Relaxed structures: RbAuTe

In RbAuTe, one Rb atom in 8 was replaced by K or Ba. All runs used one cell of 24 atoms, in which the atoms and the lattice relaxed.

RbAuTe (P63/mmc), relaxed in BEEF-vdW (VASP):
{"group": "P6_3/mmc", "cell": {"a": 4.852, "c": 10.694}, "sites": [["Au", "2d", "1/3", "2/3", 0.75], ["Rb", "2a", 0, 0, 0], ["Te", "2c", "1/3", "2/3", 0.25]]}

RbAuTe (P63/mmc), relaxed in vdW-DF (SIESTA):
{"group": "P6_3/mmc", "cell": {"a": 4.96, "c": 10.411}, "sites": [["Au", "2c", "1/3", "2/3", 0.25], ["Rb", "2a", 0, 0, 0], ["Te", "2d", "1/3", "2/3", 0.75]]}

K substituting for Rb in RbAuTe (P63/mmc), 1 in 8, relaxed in r2SCAN (VASP):
{"group": "P-3m1", "cell": {"a": 9.462, "c": 10.395}, "sites": [["Au", "2d", "1/3", "2/3", 0.7522], ["Au", "6i", 0.1665, 0.333, 0.2479], ["K", "1a", 0, 0, 0], ["Rb", "1b", 0, 0, 0.5], ["Rb", "3e", 0, 0.5, 0], ["Rb", "3f", 0, 0.5, 0.5], ["Te", "2d", "1/3", "2/3", 0.2502], ["Te", "6i", 0.1663, 0.3325, 0.7527]]}

K substituting for Rb in RbAuTe (P63/mmc), 1 in 8, relaxed in PBEsol (VASP):
{"group": "P-3m1", "cell": {"a": 9.364, "c": 10.321}, "sites": [["Au", "2d", "1/3", "2/3", 0.7519], ["Au", "6i", 0.1665, 0.3331, 0.248], ["K", "1a", 0, 0, 0], ["Rb", "1b", 0, 0, 0.5], ["Rb", "3e", 0, 0.5, 0], ["Rb", "3f", 0, 0.5, 0.5], ["Te", "2d", "1/3", "2/3", 0.2502], ["Te", "6i", 0.1664, 0.3327, 0.7524]]}

K substituting for Rb in RbAuTe (P63/mmc), 1 in 8, relaxed in BEEF-vdW (VASP):
{"group": "P-3m1", "cell": {"a": 9.701, "c": 10.613}, "sites": [["Au", "2d", "1/3", "2/3", 0.7521], ["Au", "6i", 0.1664, 0.3328, 0.2475], ["K", "1a", 0, 0, 0], ["Rb", "1b", 0, 0, 0.5], ["Rb", "3e", 0, 0.5, 0], ["Rb", "3f", 0, 0.5, 0.5], ["Te", "2d", "1/3", "2/3", 0.2502], ["Te", "6i", 0.1662, 0.3324, 0.7528]]}

K substituting for Rb in RbAuTe (P63/mmc), 1 in 8, relaxed in vdW-DF (SIESTA):
{"group": "P-3m1", "cell": {"a": 9.912, "c": 10.336}, "sites": [["Au", "2d", "1/3", "2/3", 0.7516], ["Au", "6i", 0.1664, 0.3328, 0.2475], ["K", "1a", 0, 0, 0], ["Rb", "1b", 0, 0, 0.5], ["Rb", "3e", 0, 0.5, 0], ["Rb", "3f", 0, 0.5, 0.5], ["Te", "2d", "1/3", "2/3", 0.2505], ["Te", "6i", 0.1662, 0.3324, 0.7527]]}

Ba substituting for Rb in RbAuTe (P63/mmc), 1 in 8, relaxed in r2SCAN (VASP):
{"group": "P-3m1", "cell": {"a": 9.57, "c": 10.117}, "sites": [["Au", "2d", "1/3", "2/3", 0.7582], ["Au", "6i", 0.1664, 0.3328, 0.243], ["Ba", "1a", 0, 0, 0], ["Rb", "1b", 0, 0, 0.5], ["Rb", "3e", 0, 0.5, 0], ["Rb", "3f", 0, 0.5, 0.5], ["Te", "2d", "1/3", "2/3", 0.2518], ["Te", "6i", 0.1662, 0.3324, 0.758]]}

Ba substituting for Rb in RbAuTe (P63/mmc), 1 in 8, relaxed in PBEsol (VASP):
{"group": "P-3m1", "cell": {"a": 9.443, "c": 10.052}, "sites": [["Au", "2d", "1/3", "2/3", 0.7581], ["Au", "6i", 0.1664, 0.3328, 0.2399], ["Ba", "1a", 0, 0, 0], ["Rb", "1b", 0, 0, 0.5], ["Rb", "3e", 0, 0.5, 0], ["Rb", "3f", 0, 0.5, 0.5], ["Te", "2d", "1/3", "2/3", 0.2519], ["Te", "6i", 0.1664, 0.3329, 0.7577]]}

Ba substituting for Rb in RbAuTe (P63/mmc), 1 in 8, relaxed in BEEF-vdW (VASP):
{"group": "P-3m1", "cell": {"a": 9.812, "c": 10.312}, "sites": [["Au", "2d", "1/3", "2/3", 0.7592], ["Au", "6i", 0.1665, 0.333, 0.2427], ["Ba", "1a", 0, 0, 0], ["Rb", "1b", 0, 0, 0.5], ["Rb", "3e", 0, 0.5, 0], ["Rb", "3f", 0, 0.5, 0.5], ["Te", "2d", "1/3", "2/3", 0.2523], ["Te", "6i", 0.1656, 0.3311, 0.7594]]}

Ba substituting for Rb in RbAuTe (P63/mmc), 1 in 8, relaxed in vdW-DF (SIESTA):
{"group": "P-3m1", "cell": {"a": 10.013, "c": 10.102}, "sites": [["Au", "2d", "1/3", "2/3", 0.7585], ["Au", "6i", 0.1668, 0.3336, 0.2445], ["Ba", "1a", 0, 0, 0], ["Rb", "1b", 0, 0, 0.5], ["Rb", "3e", 0, 0.5, 0], ["Rb", "3f", 0, 0.5, 0.5], ["Te", "2d", "1/3", "2/3", 0.2531], ["Te", "6i", 0.1654, 0.3308, 0.7579]]}
